Relaxed structures: TaNb3Mo4

A uniaxial stress strained TaNb3Mo4 along [010]. Positive strain is tensile. Indices refer to the conventional cell of the ordered crystal (Pmmm). On the cubic axes of the simpler crystal in which Nb and Ta aren't told apart, [010] is of the type <110>. The atoms and the rest of the lattice relaxed, so that the only stress is the imposed one.

TaNb3Mo4 (Pmmm), relaxed in optB88-vdW (VASP):
{"group": "Pmmm", "cell": {"a": 3.231, "b": 4.57, "c": 9.14}, "sites": [["Mo", "1f", 0.5, 0.5, 0], ["Mo", "1h", 0.5, 0.5, 0.5], ["Mo", "2s", 0.5, 0, 0.2499], ["Nb", "1c", 0, 0, 0.5], ["Nb", "2r", 0, 0.5, 0.2493], ["Ta", "1a", 0, 0, 0]]}

TaNb3Mo4 (Pmmm), relaxed in SCAN+rVV10 (VASP):
{"group": "Pmmm", "cell": {"a": 3.2, "b": 4.534, "c": 9.07}, "sites": [["Mo", "1f", 0.5, 0.5, 0], ["Mo", "1h", 0.5, 0.5, 0.5], ["Mo", "2s", 0.5, 0, 0.2497], ["Nb", "1c", 0, 0, 0.5], ["Nb", "2r", 0, 0.5, 0.2491], ["Ta", "1a", 0, 0, 0]]}

TaNb3Mo4 (Pmmm), -0.8% uniaxial strain along [010], relaxed in r2SCAN (our DFT code):
{"group": "Pmmm", "cell": {"a": 3.222, "b": 4.514, "c": 9.143}, "sites": [["Mo", "1f", 0.5, 0.5, 0], ["Mo", "1h", 0.5, 0.5, 0.5], ["Mo", "2s", 0.5, 0, 0.2503], ["Nb", "1c", 0, 0, 0.5], ["Nb", "2r", 0, 0.5, 0.2491], ["Ta", "1a", 0, 0, 0]]}

TaNb3Mo4 (Pmmm), -0.8% uniaxial strain along [010], relaxed in PBEsol (our DFT code):
{"group": "Pmmm", "cell": {"a": 3.198, "b": 4.482, "c": 9.071}, "sites": [["Mo", "1f", 0.5, 0.5, 0], ["Mo", "1h", 0.5, 0.5, 0.5], ["Mo", "2s", 0.5, 0, 0.2504], ["Nb", "1c", 0, 0, 0.5], ["Nb", "2r", 0, 0.5, 0.2493], ["Ta", "1a", 0, 0, 0]]}

TaNb3Mo4 (Pmmm), -0.8% uniaxial strain along [010], relaxed in r2SCAN+SOC (our DFT code):
{"group": "Pmmm", "cell": {"a": 3.221, "b": 4.515, "c": 9.144}, "sites": [["Mo", "1f", 0.5, 0.5, 0], ["Mo", "1h", 0.5, 0.5, 0.5], ["Mo", "2s", 0.5, 0, 0.2502], ["Nb", "1c", 0, 0, 0.5], ["Nb", "2r", 0, 0.5, 0.249], ["Ta", "1a", 0, 0, 0]]}

TaNb3Mo4 (Pmmm), -0.8% uniaxial strain along [010], relaxed in HSE06 (our DFT code):
{"group": "Pmmm", "cell": {"a": 3.215, "b": 4.498, "c": 9.1}, "sites": [["Mo", "1f", 0.5, 0.5, 0], ["Mo", "1h", 0.5, 0.5, 0.5], ["Mo", "2s", 0.5, 0, 0.2508], ["Nb", "1c", 0, 0, 0.5], ["Nb", "2r", 0, 0.5, 0.2492], ["Ta", "1a", 0, 0, 0]]}

TaNb3Mo4 (Pmmm), -0.8% uniaxial strain along [010], relaxed in HISS (our DFT code):
{"group": "Pmmm", "cell": {"a": 3.208, "b": 4.498, "c": 9.089}, "sites": [["Mo", "1f", 0.5, 0.5, 0], ["Mo", "1h", 0.5, 0.5, 0.5], ["Mo", "2s", 0.5, 0, 0.2509], ["Nb", "1c", 0, 0, 0.5], ["Nb", "2r", 0, 0.5, 0.2491], ["Ta", "1a", 0, 0, 0]]}

TaNb3Mo4 (Pmmm), +0.8% uniaxial strain along [010], relaxed in r2SCAN (our DFT code):
{"group": "Pmmm", "cell": {"a": 3.214, "b": 4.587, "c": 9.063}, "sites": [["Mo", "1f", 0.5, 0.5, 0], ["Mo", "1h", 0.5, 0.5, 0.5], ["Mo", "2s", 0.5, 0, 0.2504], ["Nb", "1c", 0, 0, 0.5], ["Nb", "2r", 0, 0.5, 0.2492], ["Ta", "1a", 0, 0, 0]]}

TaNb3Mo4 (Pmmm), +0.8% uniaxial strain along [010], relaxed in PBEsol (our DFT code):
{"group": "Pmmm", "cell": {"a": 3.189, "b": 4.554, "c": 9.002}, "sites": [["Mo", "1f", 0.5, 0.5, 0], ["Mo", "1h", 0.5, 0.5, 0.5], ["Mo", "2s", 0.5, 0, 0.2505], ["Nb", "1c", 0, 0, 0.5], ["Nb", "2r", 0, 0.5, 0.2494], ["Ta", "1a", 0, 0, 0]]}

TaNb3Mo4 (Pmmm), +0.8% uniaxial strain along [010], relaxed in r2SCAN+SOC (our DFT code):
{"group": "Pmmm", "cell": {"a": 3.213, "b": 4.588, "c": 9.062}, "sites": [["Mo", "1f", 0.5, 0.5, 0], ["Mo", "1h", 0.5, 0.5, 0.5], ["Mo", "2s", 0.5, 0, 0.2503], ["Nb", "1c", 0, 0, 0.5], ["Nb", "2r", 0, 0.5, 0.2491], ["Ta", "1a", 0, 0, 0]]}

TaNb3Mo4 (Pmmm), +0.8% uniaxial strain along [010], relaxed in HSE06 (our DFT code):
{"group": "Pmmm", "cell": {"a": 3.204, "b": 4.57, "c": 9.011}, "sites": [["Mo", "1f", 0.5, 0.5, 0], ["Mo", "1h", 0.5, 0.5, 0.5], ["Mo", "2s", 0.5, 0, 0.2509], ["Nb", "1c", 0, 0, 0.5], ["Nb", "2r", 0, 0.5, 0.2493], ["Ta", "1a", 0, 0, 0]]}

TaNb3Mo4 (Pmmm), +0.8% uniaxial strain along [010], relaxed in HISS (our DFT code):
{"group": "Pmmm", "cell": {"a": 3.2, "b": 4.571, "c": 8.983}, "sites": [["Mo", "1f", 0.5, 0.5, 0], ["Mo", "1h", 0.5, 0.5, 0.5], ["Mo", "2s", 0.5, 0, 0.2509], ["Nb", "1c", 0, 0, 0.5], ["Nb", "2r", 0, 0.5, 0.2493], ["Ta", "1a", 0, 0, 0]]}

TaNb3Mo4 (Pmmm), +1.6% uniaxial strain along [010], relaxed in r2SCAN (our DFT code):
{"group": "Pmmm", "cell": {"a": 3.209, "b": 4.624, "c": 9.025}, "sites": [["Mo", "1f", 0.5, 0.5, 0], ["Mo", "1h", 0.5, 0.5, 0.5], ["Mo", "2s", 0.5, 0, 0.2504], ["Nb", "1c", 0, 0, 0.5], ["Nb", "2r", 0, 0.5, 0.2492], ["Ta", "1a", 0, 0, 0]]}

TaNb3Mo4 (Pmmm), +1.6% uniaxial strain along [010], relaxed in PBEsol (our DFT code):
{"group": "Pmmm", "cell": {"a": 3.185, "b": 4.59, "c": 8.966}, "sites": [["Mo", "1f", 0.5, 0.5, 0], ["Mo", "1h", 0.5, 0.5, 0.5], ["Mo", "2s", 0.5, 0, 0.2506], ["Nb", "1c", 0, 0, 0.5], ["Nb", "2r", 0, 0.5, 0.2494], ["Ta", "1a", 0, 0, 0]]}

TaNb3Mo4 (Pmmm), +1.6% uniaxial strain along [010], relaxed in optB88-vdW (VASP):
{"group": "Pmmm", "cell": {"a": 3.222, "b": 4.643, "c": 9.071}, "sites": [["Mo", "1f", 0.5, 0.5, 0], ["Mo", "1h", 0.5, 0.5, 0.5], ["Mo", "2s", 0.5, 0, 0.25], ["Nb", "1c", 0, 0, 0.5], ["Nb", "2r", 0, 0.5, 0.2494], ["Ta", "1a", 0, 0, 0]]}

TaNb3Mo4 (Pmmm), +1.6% uniaxial strain along [010], relaxed in SCAN+rVV10 (VASP):
{"group": "Pmmm", "cell": {"a": 3.193, "b": 4.607, "c": 8.994}, "sites": [["Mo", "1f", 0.5, 0.5, 0], ["Mo", "1h", 0.5, 0.5, 0.5], ["Mo", "2s", 0.5, 0, 0.2498], ["Nb", "1c", 0, 0, 0.5], ["Nb", "2r", 0, 0.5, 0.2492], ["Ta", "1a", 0, 0, 0]]}

TaNb3Mo4 (Pmmm), +1.6% uniaxial strain along [010], relaxed in r2SCAN+SOC (our DFT code):
{"group": "Pmmm", "cell": {"a": 3.209, "b": 4.624, "c": 9.024}, "sites": [["Mo", "1f", 0.5, 0.5, 0], ["Mo", "1h", 0.5, 0.5, 0.5], ["Mo", "2s", 0.5, 0, 0.2504], ["Nb", "1c", 0, 0, 0.5], ["Nb", "2r", 0, 0.5, 0.2491], ["Ta", "1a", 0, 0, 0]]}

TaNb3Mo4 (Pmmm), +1.6% uniaxial strain along [010], relaxed in HSE06 (our DFT code):
{"group": "Pmmm", "cell": {"a": 3.201, "b": 4.606, "c": 8.965}, "sites": [["Mo", "1f", 0.5, 0.5, 0], ["Mo", "1h", 0.5, 0.5, 0.5], ["Mo", "2s", 0.5, 0, 0.251], ["Nb", "1c", 0, 0, 0.5], ["Nb", "2r", 0, 0.5, 0.2494], ["Ta", "1a", 0, 0, 0]]}

TaNb3Mo4 (Pmmm), +1.6% uniaxial strain along [010], relaxed in HISS (our DFT code):
{"group": "Pmmm", "cell": {"a": 3.196, "b": 4.607, "c": 8.935}, "sites": [["Mo", "1f", 0.5, 0.5, 0], ["Mo", "1h", 0.5, 0.5, 0.5], ["Mo", "2s", 0.5, 0, 0.251], ["Nb", "1c", 0, 0, 0.5], ["Nb", "2r", 0, 0.5, 0.2493], ["Ta", "1a", 0, 0, 0]]}

TaNb3Mo4 (Pmmm), +1.6% uniaxial strain along [010], other dimensions held, relaxed in r2SCAN (our DFT code):
{"group": "Pmmm", "cell": {"a": 3.218, "b": 4.624, "c": 9.102}, "sites": [["Mo", "1f", 0.5, 0.5, 0], ["Mo", "1h", 0.5, 0.5, 0.5], ["Mo", "2s", 0.5, 0, 0.2503], ["Nb", "1c", 0, 0, 0.5], ["Nb", "2r", 0, 0.5, 0.2492], ["Ta", "1a", 0, 0, 0]]}

TaNb3Mo4 (Pmmm), +1.6% uniaxial strain along [010], other dimensions held, relaxed in PBEsol (our DFT code):
{"group": "Pmmm", "cell": {"a": 3.194, "b": 4.59, "c": 9.035}, "sites": [["Mo", "1f", 0.5, 0.5, 0], ["Mo", "1h", 0.5, 0.5, 0.5], ["Mo", "2s", 0.5, 0, 0.2505], ["Nb", "1c", 0, 0, 0.5], ["Nb", "2r", 0, 0.5, 0.2494], ["Ta", "1a", 0, 0, 0]]}

TaNb3Mo4 (Pmmm), +1.6% uniaxial strain along [010], other dimensions held, relaxed in r2SCAN+SOC (our DFT code):
{"group": "Pmmm", "cell": {"a": 3.218, "b": 4.624, "c": 9.102}, "sites": [["Mo", "1f", 0.5, 0.5, 0], ["Mo", "1h", 0.5, 0.5, 0.5], ["Mo", "2s", 0.5, 0, 0.2503], ["Nb", "1c", 0, 0, 0.5], ["Nb", "2r", 0, 0.5, 0.2491], ["Ta", "1a", 0, 0, 0]]}

TaNb3Mo4 (Pmmm), +1.6% uniaxial strain along [010], other dimensions held, relaxed in HSE06 (our DFT code):
{"group": "Pmmm", "cell": {"a": 3.209, "b": 4.606, "c": 9.057}, "sites": [["Mo", "1f", 0.5, 0.5, 0], ["Mo", "1h", 0.5, 0.5, 0.5], ["Mo", "2s", 0.5, 0, 0.2509], ["Nb", "1c", 0, 0, 0.5], ["Nb", "2r", 0, 0.5, 0.2493], ["Ta", "1a", 0, 0, 0]]}

TaNb3Mo4 (Pmmm), +1.6% uniaxial strain along [010], other dimensions held, relaxed in HISS (our DFT code):
{"group": "Pmmm", "cell": {"a": 3.204, "b": 4.607, "c": 9.035}, "sites": [["Mo", "1f", 0.5, 0.5, 0], ["Mo", "1h", 0.5, 0.5, 0.5], ["Mo", "2s", 0.5, 0, 0.2509], ["Nb", "1c", 0, 0, 0.5], ["Nb", "2r", 0, 0.5, 0.2492], ["Ta", "1a", 0, 0, 0]]}
